Relaxed structures: HfZrS2Te2

The amount of As in HfZrS2Te2 was varied, by putting it in place of one S atom (site 2 of 4) in cells of 24 and 12 atoms. In each cell the atoms and the lattice relaxed.

HfZrS2Te2 (Pm), relaxed in r2SCAN+D3(BJ) (VASP):
{"group": "Pm", "cell": {"a": 6.573, "b": 3.792, "c": 13.034, "beta": 90.44}, "sites": [["Hf", "1a", 0.9984, 0, 0.5195], ["Hf", "1b", 0.4975, 0.5, 0.5225], ["S", "1a", 0.3317, 0, 0.8901], ["S", "1a", 0.6675, 0, 0.6192], ["S", "1a", 0.6721, 0, 0.0985], ["S", "1b", 0.1655, 0.5, 0.6188], ["Te", "1a", 0.3323, 0, 0.3781], ["Te", "1b", 0.1699, 0.5, 0.1387], ["Te", "1b", 0.8269, 0.5, 0.3766], ["Te", "1b", 0.834, 0.5, 0.8497], ["Zr", "1a", 0.0019, 0, 0.9946], ["Zr", "1b", 0.5024, 0.5, 0.9939]]}

As substituting for S (site 2 of 4) in HfZrS2Te2 (Pm), 12.5% As, relaxed in r2SCAN+D3(BJ) (VASP):
24
Lattice="0 -7.5329 0 -6.578 -3.7665 0.0329 0.0638 -3.7665 -13.0764" pbc="T T T"
Zr -3.224 -9.416 -12.967
Zr 0.064 -7.53 -12.999
Zr -3.233 -5.65 -12.967
Zr 0.064 -3.77 -12.999
S -2.106 -11.296 -11.621
S -2.106 -7.537 -11.621
Te -5.415 -13.183 -11.065
Te -5.422 -9.416 -11.071
As -1.069 -5.65 -8.275
S -4.363 -11.286 -8.064
S -1.082 -9.416 -8.078
S -4.363 -7.546 -8.064
Hf -3.252 -9.416 -6.813
Hf 0.02 -7.516 -6.817
Hf -3.235 -5.65 -6.834
Hf 0.02 -3.784 -6.817
Te -5.414 -9.416 -4.868
Te -2.166 -7.531 -4.907
Te -5.416 -5.65 -4.877
Te -2.166 -3.768 -4.907
Te -1.102 -5.65 -1.802
Te -1.101 -1.883 -1.8
S -4.409 -7.537 -1.254
S -4.409 -3.762 -1.254

As substituting for S (site 2 of 4) in HfZrS2Te2 (Pm), 12.5% As, relaxed in PBE+D3(BJ) (VASP):
24
Lattice="0 -7.4204 0 -6.4964 -3.7102 0.011 0.0213 -3.7102 -12.7069" pbc="T T T"
Zr 0.014 -7.416 -12.652
Zr 0.014 -3.715 -12.652
Zr -3.233 -9.276 -12.618
Zr -3.249 -5.565 -12.626
S -2.138 -11.128 -11.242
S -2.138 -7.423 -11.242
Te -5.402 -12.986 -10.71
Te -5.419 -9.276 -10.711
As -1.054 -5.565 -8.122
S -4.324 -11.119 -7.914
S -1.067 -9.276 -7.908
S -4.324 -7.432 -7.914
Hf -3.219 -9.276 -6.636
Hf 0.011 -7.407 -6.593
Hf -3.206 -5.565 -6.648
Hf 0.011 -3.724 -6.593
Te -2.168 -7.418 -4.682
Te -5.351 -5.565 -4.655
Te -2.168 -3.713 -4.682
Te -5.347 -9.276 -4.644
Te -1.1 -5.565 -1.844
Te -1.092 -1.855 -1.845
S -4.358 -7.423 -1.325
S -4.358 -3.707 -1.325

As substituting for S (site 2 of 4) in HfZrS2Te2 (Pm), 25% As, relaxed in r2SCAN+D3(BJ) (VASP):
12
Lattice="0 -3.7545 0 6.5736 0 -0.0455 -0.0883 0 13.0639" pbc="T T T"
Zr 6.571 0 0.042
Zr 3.28 -1.877 0.082
S 4.404 0 1.426
Te 1.089 -1.877 1.988
As 5.423 -1.877 4.745
S 2.14 0 4.972
Hf 3.266 -1.877 6.196
Hf 6.526 0 6.211
Te 4.336 0 8.141
Te 1.093 -1.877 8.194
Te 5.374 -1.877 11.225
S 2.071 0 11.779

As substituting for S (site 2 of 4) in HfZrS2Te2 (Pm), 25% As, relaxed in PBE+D3(BJ) (VASP):
12
Lattice="0 -3.695 0 6.4908 0 -0.0124 -0.024 0 12.671" pbc="T T T"
Zr 3.222 -1.848 0.086
Zr 6.474 0 0.054
S 4.321 0 1.47
Te 1.04 -1.848 2.001
As 5.42 -1.848 4.547
S 2.162 0 4.762
Hf 3.271 -1.848 6.03
Hf 0.007 0 6.104
Te 4.319 0 8.012
Te 1.139 -1.848 8.055
Te 5.353 -1.848 10.821
S 2.097 0 11.34
